Relaxed structures: CaMgAu2Al

In CaMgAu2Al, every Al atom was replaced by Si or Ga. Each began in the structure of CaMgAu2Al, and the atoms and the lattice relaxed within its symmetry.

CaMgAu2Al (I-4m2), relaxed in PBEsol (our DFT code):
{"group": "I-4m2", "cell": {"a": 4.195, "c": 11.844}, "sites": [["Al", "2d", 0, 0.5, 0.75], ["Au", "4e", 0, 0, 0.385], ["Ca", "2a", 0, 0, 0], ["Mg", "2c", 0, 0.5, 0.25]]}

CaMgAu2Al (I-4m2), relaxed in BEEF-vdW (VASP):
{"group": "I-4m2", "cell": {"a": 4.265, "c": 12.21}, "sites": [["Al", "2d", 0, 0.5, 0.75], ["Au", "4e", 0, 0, 0.3842], ["Ca", "2a", 0, 0, 0], ["Mg", "2c", 0, 0.5, 0.25]]}

CaMgAu2Al (I-4m2), relaxed in PBEsol+D3 (GPAW):
{"group": "I-4m2", "cell": {"a": 4.171, "c": 11.734}, "sites": [["Al", "2d", 0, 0.5, 0.75], ["Au", "4e", 0, 0, 0.3838], ["Ca", "2a", 0, 0, 0], ["Mg", "2c", 0, 0.5, 0.25]]}

CaMgAu2Si (I-4m2), relaxed in PBEsol (our DFT code):
{"group": "I-4m2", "cell": {"a": 4.179, "c": 11.547}, "sites": [["Au", "4e", 0, 0, 0.383], ["Ca", "2a", 0, 0, 0], ["Mg", "2c", 0, 0.5, 0.25], ["Si", "2d", 0, 0.5, 0.75]]}

CaMgAu2Si (I-4m2), relaxed in BEEF-vdW (VASP):
{"group": "I-4m2", "cell": {"a": 4.216, "c": 12.087}, "sites": [["Au", "4e", 0, 0, 0.3844], ["Ca", "2a", 0, 0, 0], ["Mg", "2c", 0, 0.5, 0.25], ["Si", "2d", 0, 0.5, 0.75]]}

CaMgAu2Si (I-4m2), relaxed in PBEsol+D3 (GPAW):
{"group": "I-4m2", "cell": {"a": 4.188, "c": 11.276}, "sites": [["Au", "4e", 0, 0, 0.3803], ["Ca", "2a", 0, 0, 0], ["Mg", "2c", 0, 0.5, 0.25], ["Si", "2d", 0, 0.5, 0.75]]}

CaMgAu2Ga (I-4m2), relaxed in PBEsol (our DFT code):
{"group": "I-4m2", "cell": {"a": 4.137, "c": 12.132}, "sites": [["Au", "4e", 0, 0, 0.3884], ["Ca", "2a", 0, 0, 0], ["Ga", "2d", 0, 0.5, 0.75], ["Mg", "2c", 0, 0.5, 0.25]]}

CaMgAu2Ga (I-4m2), relaxed in BEEF-vdW (VASP):
{"group": "I-4m2", "cell": {"a": 4.209, "c": 12.653}, "sites": [["Au", "4e", 0, 0, 0.3891], ["Ca", "2a", 0, 0, 0], ["Ga", "2d", 0, 0.5, 0.75], ["Mg", "2c", 0, 0.5, 0.25]]}

CaMgAu2Ga (I-4m2), relaxed in PBEsol+D3 (GPAW):
{"group": "I-4m2", "cell": {"a": 4.098, "c": 12.1}, "sites": [["Au", "4e", 0, 0, 0.3878], ["Ca", "2a", 0, 0, 0], ["Ga", "2d", 0, 0.5, 0.75], ["Mg", "2c", 0, 0.5, 0.25]]}

CaMgAu2Si (I-4m2), held on the lattice of CaMgAu2Al, relaxed in r2SCAN (our DFT code):
{"group": "I-4m2", "cell": {"a": 4.231, "c": 11.822}, "sites": [["Au", "4e", 0, 0, 0.3827], ["Ca", "2a", 0, 0, 0], ["Mg", "2c", 0, 0.5, 0.25], ["Si", "2d", 0, 0.5, 0.75]]}

CaMgAu2Si (I-4m2), held on the lattice of CaMgAu2Al, relaxed in PBEsol (our DFT code):
{"group": "I-4m2", "cell": {"a": 4.195, "c": 11.844}, "sites": [["Au", "4e", 0, 0, 0.3839], ["Ca", "2a", 0, 0, 0], ["Mg", "2c", 0, 0.5, 0.25], ["Si", "2d", 0, 0.5, 0.75]]}

CaMgAu2Si (I-4m2), held on the lattice of CaMgAu2Al, relaxed in BEEF-vdW (VASP):
{"group": "I-4m2", "cell": {"a": 4.265, "c": 12.21}, "sites": [["Au", "4e", 0, 0, 0.384], ["Ca", "2a", 0, 0, 0], ["Mg", "2c", 0, 0.5, 0.25], ["Si", "2d", 0, 0.5, 0.75]]}

CaMgAu2Si (I-4m2), held on the lattice of CaMgAu2Al, relaxed in PBEsol+D3 (GPAW):
{"group": "I-4m2", "cell": {"a": 4.171, "c": 11.735}, "sites": [["Au", "4e", 0, 0, 0.3825], ["Ca", "2a", 0, 0, 0], ["Mg", "2c", 0, 0.5, 0.25], ["Si", "2d", 0, 0.5, 0.75]]}
